Relaxed structures: Sn2Si3C5

In Sn2Si3C5, one Si atom in 9 (site 2 of 3) was replaced by B, Ga or Bi. All runs used one cell of 30 atoms, in which the atoms and the lattice relaxed.

B substituting for Si (site 2 of 3) in Sn2Si3C5 (R3m), 1 in 9, relaxed in PBEsol (GPAW):
30
Lattice="4.8703 -2.8119 -0.0001 4.868 2.8078 0 -1.6236 0.9374 13.4347" pbc="T T T"
Sn 1.619 -0.935 0.84
Sn 4.872 -0.936 0.835
Sn 3.244 1.869 0.835
C 1.622 -0.936 3.023
C 4.869 -0.938 3.014
C 3.244 1.871 3.014
Si -0.004 0.002 3.612
Si 3.249 0.001 3.612
Si 6.491 -0.007 3.612
C -0.009 0.005 5.49
C 3.254 0.003 5.49
C 6.492 -0.012 5.49
Si 3.225 -1.862 6.115
Si 1.623 0.911 6.114
Si 4.89 0.947 6.114
C 3.154 -1.821 7.994
C 1.623 0.828 7.994
C 4.963 0.988 7.994
Si 4.871 -0.939 8.524
Si 3.247 1.871 8.524
B 1.626 -0.939 8.555
C 1.624 -0.938 10.211
C 4.87 -0.938 10.394
C 3.246 1.871 10.394
Sn 3.213 -1.855 11.235
Sn 1.622 0.898 11.236
Sn 4.901 0.955 11.236
C 3.241 -1.871 13.364
C 1.622 0.928 13.364
C 4.875 0.94 13.364

Ga substituting for Si (site 2 of 3) in Sn2Si3C5 (R3m), 1 in 9, relaxed in PBEsol (GPAW) (doubtful):
30
Lattice="4.9234 -2.8426 0.0002 4.9232 2.8421 0.0001 -1.6407 0.9473 13.573" pbc="T T T"
Sn 1.646 -0.95 0.856
Sn 4.919 -0.95 0.864
Sn 3.282 1.9 0.864
C 1.643 -0.948 3.035
C 4.922 -0.949 3.05
C 3.282 1.896 3.05
Si 0.006 -0.003 3.634
Si 3.277 -0.004 3.634
Si 6.565 0.006 3.634
C 0.01 -0.006 5.513
C 3.273 -0.005 5.513
C 6.564 0.011 5.513
Si 3.298 -1.904 6.132
Si 4.907 0.938 6.133
Si 1.641 0.966 6.133
C 3.393 -1.959 8
C 4.813 0.883 8.001
C 1.641 1.075 8.001
Ga 1.642 -0.948 8.591
Si 4.924 -0.948 8.593
Si 3.283 1.895 8.593
C 4.924 -0.948 10.495
C 3.283 1.895 10.495
C 1.641 -0.947 10.612
Sn 3.291 -1.9 11.403
Sn 4.914 0.941 11.403
Sn 1.642 0.959 11.402
C -1.633 0.943 13.544
C 4.915 0.94 13.544
C 1.643 0.958 13.544

Bi substituting for Si (site 2 of 3) in Sn2Si3C5 (R3m), 1 in 9, relaxed in PBEsol (GPAW):
30
Lattice="4.9943 -2.8835 0.0002 4.9944 2.8836 0.0001 -1.6644 0.961 13.5337" pbc="T T T"
C 0.006 -0.004 0
C 3.333 0.012 0
C 6.65 -0.008 0
Sn 1.67 -0.964 0.831
Sn 4.99 -0.964 0.846
Sn 3.33 1.928 0.846
C 1.667 -0.962 3.021
C 4.993 -0.962 3.049
C 3.33 1.924 3.049
Si 0.012 -0.007 3.603
Si 3.318 -0.007 3.603
Si 6.66 0.014 3.603
C 0.023 -0.014 5.496
C 3.307 -0.013 5.496
C 6.659 0.026 5.496
Si 3.378 -1.95 6.071
Si 4.946 0.933 6.072
Si 1.665 1.017 6.072
C 3.629 -2.095 7.947
C 4.695 0.788 7.948
C 1.665 1.307 7.948
Bi 1.665 -0.961 8.485
Si 4.995 -0.961 8.614
Si 3.33 1.922 8.614
C 4.995 -0.962 10.491
C 3.331 1.923 10.491
C 1.664 -0.961 10.692
Sn 3.362 -1.941 11.391
Sn 4.961 0.941 11.391
Sn 1.666 1 11.391
